Relaxed structures: NbC

In NbC, one Nb atom in 16 was replaced by Sc or W. All runs used one cell of 32 atoms, in which the atoms and the lattice relaxed.

NbC (Fm-3m), relaxed in mBEEF (VASP):
{"group": "Fm-3m", "cell": {"a": 4.454}, "sites": [["C", "4b", 0, 0, 0.5], ["Nb", "4a", 0, 0, 0]]}

NbC (Fm-3m), relaxed in r2SCAN+SOC (our DFT code):
{"group": "Fm-3m", "cell": {"a": 4.482}, "sites": [["C", "4b", 0, 0, 0.5], ["Nb", "4a", 0, 0, 0]]}

Sc substituting for Nb in NbC (Fm-3m), 1 in 16, relaxed in r2SCAN (our DFT code):
{"group": "Im-3m", "cell": {"a": 8.974}, "sites": [["C", "8c", 0.25, 0.25, 0.25], ["C", "12d", 0, 0.25, 0.5], ["C", "12e", 0, 0, 0.2522], ["Nb", "6b", 0, 0, 0.5], ["Nb", "24h", 0, 0.2497, 0.2497], ["Sc", "2a", 0, 0, 0]]}

Sc substituting for Nb in NbC (Fm-3m), 1 in 16, relaxed in PBEsol (GPAW):
{"group": "Im-3m", "cell": {"a": 8.896}, "sites": [["C", "8c", 0.25, 0.25, 0.25], ["C", "12d", 0, 0.25, 0.5], ["C", "12e", 0, 0, 0.2519], ["Nb", "6b", 0, 0, 0.5], ["Nb", "24h", 0, 0.2495, 0.2495], ["Sc", "2a", 0, 0, 0]]}

Sc substituting for Nb in NbC (Fm-3m), 1 in 16, relaxed in mBEEF (VASP):
{"group": "Im-3m", "cell": {"a": 8.924}, "sites": [["C", "8c", 0.25, 0.25, 0.25], ["C", "12d", 0, 0.25, 0.5], ["C", "12e", 0, 0, 0.2526], ["Nb", "6b", 0, 0, 0.5], ["Nb", "24h", 0, 0.2502, 0.2502], ["Sc", "2a", 0, 0, 0]]}

Sc substituting for Nb in NbC (Fm-3m), 1 in 16, relaxed in r2SCAN+SOC (our DFT code):
{"group": "Im-3m", "cell": {"a": 8.974}, "sites": [["C", "8c", 0.25, 0.25, 0.25], ["C", "12d", 0, 0.25, 0.5], ["C", "12e", 0, 0, 0.2521], ["Nb", "6b", 0, 0, 0.5], ["Nb", "24h", 0, 0.2495, 0.2495], ["Sc", "2a", 0, 0, 0]]}

Sc substituting for Nb in NbC (Fm-3m), 1 in 16, relaxed in HSE06 (our DFT code):
{"group": "Im-3m", "cell": {"a": 8.918}, "sites": [["C", "8c", 0.25, 0.25, 0.25], ["C", "12d", 0, 0.25, 0.5], ["C", "12e", 0, 0, 0.2522], ["Nb", "6b", 0, 0, 0.5], ["Nb", "24h", 0, 0.2503, 0.2503], ["Sc", "2a", 0, 0, 0]]}

W substituting for Nb in NbC (Fm-3m), 1 in 16, relaxed in r2SCAN (our DFT code):
{"group": "Im-3m", "cell": {"a": 8.946}, "sites": [["C", "8c", 0.25, 0.25, 0.25], ["C", "12d", 0, 0.25, 0.5], ["C", "12e", 0, 0, 0.2474], ["Nb", "6b", 0, 0, 0.5], ["Nb", "24h", 0, 0.2503, 0.2503], ["W", "2a", 0, 0, 0]]}

W substituting for Nb in NbC (Fm-3m), 1 in 16, relaxed in PBEsol (GPAW):
{"group": "Im-3m", "cell": {"a": 8.871}, "sites": [["C", "8c", 0.25, 0.25, 0.25], ["C", "12d", 0, 0.25, 0.5], ["C", "12e", 0, 0, 0.2478], ["Nb", "6b", 0, 0, 0.5], ["Nb", "24h", 0, 0.2503, 0.2503], ["W", "2a", 0, 0, 0]]}

W substituting for Nb in NbC (Fm-3m), 1 in 16, relaxed in mBEEF (VASP):
{"group": "Im-3m", "cell": {"a": 8.891}, "sites": [["C", "8c", 0.25, 0.25, 0.25], ["C", "12d", 0, 0.25, 0.5], ["C", "12e", 0, 0, 0.2476], ["Nb", "6b", 0, 0, 0.5], ["Nb", "24h", 0, 0.2502, 0.2502], ["W", "2a", 0, 0, 0]]}

W substituting for Nb in NbC (Fm-3m), 1 in 16, relaxed in r2SCAN+SOC (our DFT code):
{"group": "Im-3m", "cell": {"a": 8.945}, "sites": [["C", "8c", 0.25, 0.25, 0.25], ["C", "12d", 0, 0.25, 0.5], ["C", "12e", 0, 0, 0.2475], ["Nb", "6b", 0, 0, 0.5], ["Nb", "24h", 0, 0.2502, 0.2502], ["W", "2a", 0, 0, 0]]}

W substituting for Nb in NbC (Fm-3m), 1 in 16, relaxed in HSE06 (our DFT code):
{"group": "Im-3m", "cell": {"a": 8.889}, "sites": [["C", "8c", 0.25, 0.25, 0.25], ["C", "12d", 0, 0.25, 0.5], ["C", "12e", 0, 0, 0.2479], ["Nb", "6b", 0, 0, 0.5], ["Nb", "24h", 0, 0.2503, 0.2503], ["W", "2a", 0, 0, 0]]}
